Computed properties of Cs2WCl4I2 (I4/mmm)

This crystal was derived from Cs2NbCl4I2 (I4/mmm) by replacing Nb by W.

How was it computed?
Structure relaxed by r2SCAN in our DFT code. Relaxed separately: PBEsol (VASP), r2SCAN+SOC (our DFT code) and the machine-learned potential PET-MAD-S 1.6.

Computing times, on virtual CPUs of a shared AMD EPYC server
Method | k-points | One run
r2SCAN (our DFT code) | 6×6×6 | 64 s on 1 CPU
r2SCAN (VASP) | 6×6×6 | not given
PBEsol (VASP) | 6×6×6 | not given
OFR2 (VASP) | 6×6×6 | not given
r2SCAN+SOC (our DFT code) | 6×6×6 | 92 s on 2 CPUs
HISS+SOC (our DFT code) | 6×6×6 | 3.5 min on 16 CPUs
PET-MAD-S 1.6 | n/a | under 1 s on 1 CPU
One run is the wall time to compute the 9-atom cell from scratch, at fixed geometry with those k-points, plus any analysis of its bands, orbitals and charges, which differs between methods.

The formation energy's elemental references include the I2 molecule. The density of states is a broadened average over interpolated bands, and can be 20% or more from the value at the Fermi level itself. A review of the runs doubts the density of states from r2SCAN+SOC (our DFT code), as the average over energy may be far from the value at the Fermi level itself, and can even change the other way.

Where are the atoms?
Tetragonal, I4/mmm (No. 139), with a = 7.834 Å, c = 10.266 Å
Cl 8h (0.214, 0.214, 0)
W 2a (0, 0, 0)
I 4e (0, 0, 0.2687)
Cs 4d (0, 1/2, 1/4)

What is known of its stability?
At 0 K, PET-MAD-S 1.6 finds no imaginary vibration in a supercell of 72 atoms.

What does the calculation predict?
Formation energy (eV/atom): r2SCAN gives −1.400, PBEsol gives −1.244, r2SCAN+SOC gives −1.410, PET-MAD-S 1.6 gives −1.407
Volume per atom (Å³): r2SCAN gives 35.00, PBEsol gives 32.79, r2SCAN+SOC gives 35.18, PET-MAD-S 1.6 gives 34.16
Bulk modulus (GPa): PET-MAD-S 1.6 gives 12
Density of states at E_F (states/eV per atom): r2SCAN gives 1.30, PBEsol gives 1.27, r2SCAN+SOC gives 1.02

It has no band gap in r2SCAN, and the states at the Fermi level are mainly W d. LDA in our DFT code disagrees on the volume per atom, giving 30.04 Å³. The hybrid HSE06 in our DFT code has no result, as its electronic state failed the program's own checks. The hybrid HSE06 in the program VASP has no result, as it failed a test of convergence.